Magnetic moments of Cs2CuMn3F12 (R-3m)

The starting structure is that of Cs2Cu3SnF12 (R-3m), with Cu replaced by Mn, and Sn replaced by Cu.

Method
VASP relaxed the atoms and the lattice in PBE+U, with PBE PAW potentials (F, Mn_pv, Cu, Cs_sv), a 520 eV cutoff, Gaussian smearing of 0.05 eV, U = 3.9 eV on Mn d and 4×4×4 k-points along the computed cell's own vectors. r2SCAN was run once at that geometry, with no U, from the same starting spins. The spins are collinear and spin–orbit coupling is left out, so no moment has an orbital part. An atom's moment is the part within a sphere round it, so the atoms' moments needn't add up to the cell's. In a test, such moments on V to Ni lay typically 0.2 to 0.4 μB from measured ordered moments. In a test, a search of spin orders like the one below ended with antiparallel spins for three in four known antiferromagnets, and with parallel ones for seven in eight ferromagnets.

Computing times, on virtual CPUs of a shared Intel Xeon server
Method | k-points | Work | Runs | Total CPU time
PBE+U (VASP) | 4×4×4 | 1 cell of 18 atoms, relaxed | 6 | 15 h
r2SCAN (VASP) | 4×4×4 | 1 cell of 18 atoms, fixed geometry | 1 | 3.3 h
A total includes any relaxation, mostly from another method's geometry, and further runs for band edges, spin states, other properties or references, whose cells and meshes can differ.

A machine-learned potential finds that the relaxed structure, once disturbed, distorts and gains about 8 meV per atom or more. The atoms moved far, or the cell changed much in shape, as it relaxed. So its bonds may not be those of the starting structure. In a metal, r2SCAN tends to overstate moments. The PBE+U formation energy is against the pure elements, each relaxed by the same method but with no U on Mn. It includes the fitted corrections of Wang et al. (2021) that the Materials Project uses: −0.462 eV for each F and −1.668 eV for each Mn. In a test on known compounds, such values lay typically 0.05 eV per atom from measured enthalpies, and over 0.18 in one case of ten. It doesn't show whether the crystal is stable against other compounds.

Structure
The crystal is trigonal, R-3m (No. 166, hexagonal axes), with a = 7.646 Å, c = 17.938 Å. These and the sites are of the conventional cell, and the computed one has 18 atoms.

Element | Site | Position | Spin moment in PBE+U (μB) | Spin moment in r2SCAN (μB)
F | 18h | 0.4079, 0.2040, 0.0256 | 0.03 | 0.04
F | 18h | 0.0788, 0.5394, 0.1029 | −0.05 | 0.01
Mn | 9e | 0, 1/2, 0 | 4.15 | 4.03
Cu | 3b | 0, 0, 1/2 | −0.68 | 0.43
Cs | 6c | 0, 0, 0.1265 | 0.00 | 0.00

Results
Net spin moment of the 18-atom cell: PBE+U gives 12.00 μB, r2SCAN gives 13.26 μB
Formation energy: PBE+U gives −2.777 eV/atom
Volume: PBE+U gives 16.82 Å³ per atom

In PBE+U the state given has antiparallel spins that don't cancel, and no gap or one of under 0.1 eV. Its spins started with sizes of 5 μB on Mn and 1 μB on Cu. The crystal was first relaxed from a start with parallel spins, and two other patterns of signs were then tried at that geometry. The first state is the one given. The nearest other had antiparallel spins that don't cancel, with a net moment of 3.90 μB for this cell, and lay 23 meV per atom of Cu or Mn above it. An order that wasn't tried may lie lower. The relaxation kept the symmetry of the atoms and their starting spins. Any distortions of under 0.02 Å were then averaged out. r2SCAN reached another spin state than PBE+U did.